Relaxed structures: Cd3Hg3S5Se

In Cd3Hg3S5Se, one Hg atom in 9 (site 2 of 3) was replaced by Al or Ga. All runs used one cell of 36 atoms, in which the atoms and the lattice relaxed.

Cd3Hg3S5Se (P3m1), relaxed in PBEsol (VASP):
{"group": "P3m1", "cell": {"a": 4.176, "c": 20.448}, "sites": [["Cd", "1a", 0, 0, 0.4963], ["Cd", "1c", "2/3", "1/3", 0.3337], ["Cd", "1c", "2/3", "1/3", 0.6588], ["Hg", "1a", 0, 0, 0.1692], ["Hg", "1a", 0, 0, 0.8375], ["Hg", "1c", "2/3", "1/3", 0.0035], ["S", "1a", 0, 0, 0.044], ["S", "1a", 0, 0, 0.3724], ["S", "1c", "2/3", "1/3", 0.2095], ["S", "1c", "2/3", "1/3", 0.5354], ["S", "1c", "2/3", "1/3", 0.8783], ["Se", "1a", 0, 0, 0.7074]]}

Al substituting for Hg (site 2 of 3) in Cd3Hg3S5Se (P3m1), 1 in 9, relaxed in PBEsol (VASP):
{"group": "P31m", "cell": {"a": 7.234, "c": 20.288}, "sites": [["Al", "1a", 0, 0, 0.003], ["Cd", "1a", 0, 0, 0.3377], ["Cd", "1a", 0, 0, 0.6565], ["Cd", "2b", "1/3", "2/3", 0.3299], ["Cd", "2b", "1/3", "2/3", 0.6621], ["Cd", "3c", 0, 0.6629, 0.4964], ["Hg", "2b", "1/3", "2/3", 0.0034], ["Hg", "3c", 0, 0.668, 0.8397], ["Hg", "3c", 0, 0.6736, 0.1695], ["S", "1a", 0, 0, 0.2123], ["S", "1a", 0, 0, 0.5326], ["S", "1a", 0, 0, 0.8897], ["S", "2b", "1/3", "2/3", 0.204], ["S", "2b", "1/3", "2/3", 0.5372], ["S", "2b", "1/3", "2/3", 0.8778], ["S", "3c", 0, 0.6629, 0.3712], ["S", "3c", 0, 0.6989, 0.04], ["Se", "3c", 0, 0.6712, 0.7091]]}

Ga substituting for Hg (site 2 of 3) in Cd3Hg3S5Se (P3m1), 1 in 9, relaxed in PBEsol (VASP):
{"group": "P31m", "cell": {"a": 7.239, "c": 20.286}, "sites": [["Cd", "1a", 0, 0, 0.3374], ["Cd", "1a", 0, 0, 0.6568], ["Cd", "2b", "1/3", "2/3", 0.3304], ["Cd", "2b", "1/3", "2/3", 0.6619], ["Cd", "3c", 0, 0.6632, 0.4964], ["Ga", "1a", 0, 0, 0.0029], ["Hg", "2b", "1/3", "2/3", 0.0035], ["Hg", "3c", 0, 0.6675, 0.8397], ["Hg", "3c", 0, 0.6729, 0.1697], ["S", "1a", 0, 0, 0.2119], ["S", "1a", 0, 0, 0.5328], ["S", "1a", 0, 0, 0.8883], ["S", "2b", "1/3", "2/3", 0.2044], ["S", "2b", "1/3", "2/3", 0.5369], ["S", "2b", "1/3", "2/3", 0.8778], ["S", "3c", 0, 0.6632, 0.3713], ["S", "3c", 0, 0.6953, 0.0401], ["Se", "3c", 0, 0.6708, 0.7089]]}
